Relaxed structures: Hf3N4

In Hf3N4, one Hf atom in 12 was replaced by Co or Er. All runs used one cell of 28 atoms, in which the atoms and the lattice relaxed.

Co substituting for Hf in Hf3N4 (I-43d), 1 in 12, spin-polarized, relaxed in PBEsol (doubtful: the result may have an error that comes from the set-up or the analysis):
28
Lattice="-0.0419 -6.6054 0 0 0 6.6598 -6.6587 -0.0419 0" pbc="T T T"
Hf -1.704 -2.632 0.014
Hf -4.98 -0.72 0.014
N -3.747 -2.958 0.52
N -2.937 -0.393 0.52
N -5.406 -5.375 1.13
N -1.32 -4.582 1.13
Co -3.363 -4.979 1.369
Hf -5.728 -3.327 1.599
Hf -0.956 -0.025 1.599
N -1.24 -2.148 2.1
N -5.444 -1.204 2.1
Hf -3.342 -1.676 2.545
N -2.901 -6.162 2.866
N -3.824 -3.795 2.866
Hf -5.079 -5.844 3.255
Hf -1.647 -4.113 3.255
N -0.501 -6.168 3.711
N -6.225 -3.789 3.711
Hf -0.013 -1.655 4.172
N -2.139 -2.081 4.551
N -4.545 -1.271 4.551
Hf -2.597 -6.544 5.082
Hf -4.129 -3.414 5.082
N -4.635 -5.484 5.305
N -2.091 -4.474 5.305
Hf -0.034 -4.958 5.728
N -6.205 -2.916 6.18
N -0.479 -0.435 6.18

Er substituting for Hf in Hf3N4 (I-43d), 1 in 12, spin-polarized, relaxed in PBEsol:
{"group": "P-4", "cell": {"a": 6.676, "c": 6.677}, "sites": [["Er", "1b", 0, 0, 0.5], ["Hf", "1c", 0.5, 0.5, 0], ["Hf", "2g", 0, 0.5, 0.2502], ["Hf", "4h", 0.1261, 0.2506, 0.8747], ["Hf", "4h", 0.2503, 0.625, 0.6248], ["N", "4h", 0.0688, 0.1844, 0.1884], ["N", "4h", 0.0727, 0.3277, 0.5557], ["N", "4h", 0.1821, 0.5688, 0.9429], ["N", "4h", 0.3195, 0.5689, 0.3054]]}

Er substituting for Hf in Hf3N4 (I-43d), 1 in 12, spin-polarized, relaxed in r2SCAN:
{"group": "P-4", "cell": {"a": 6.731, "c": 6.729}, "sites": [["Er", "1b", 0, 0, 0.5], ["Hf", "1c", 0.5, 0.5, 0], ["Hf", "2g", 0, 0.5, 0.2513], ["Hf", "4h", 0.1266, 0.2507, 0.8754], ["Hf", "4h", 0.25, 0.624, 0.625], ["N", "4h", 0.0644, 0.1884, 0.185], ["N", "4h", 0.0689, 0.3239, 0.5597], ["N", "4h", 0.1864, 0.5647, 0.939], ["N", "4h", 0.3157, 0.5647, 0.3096]]}
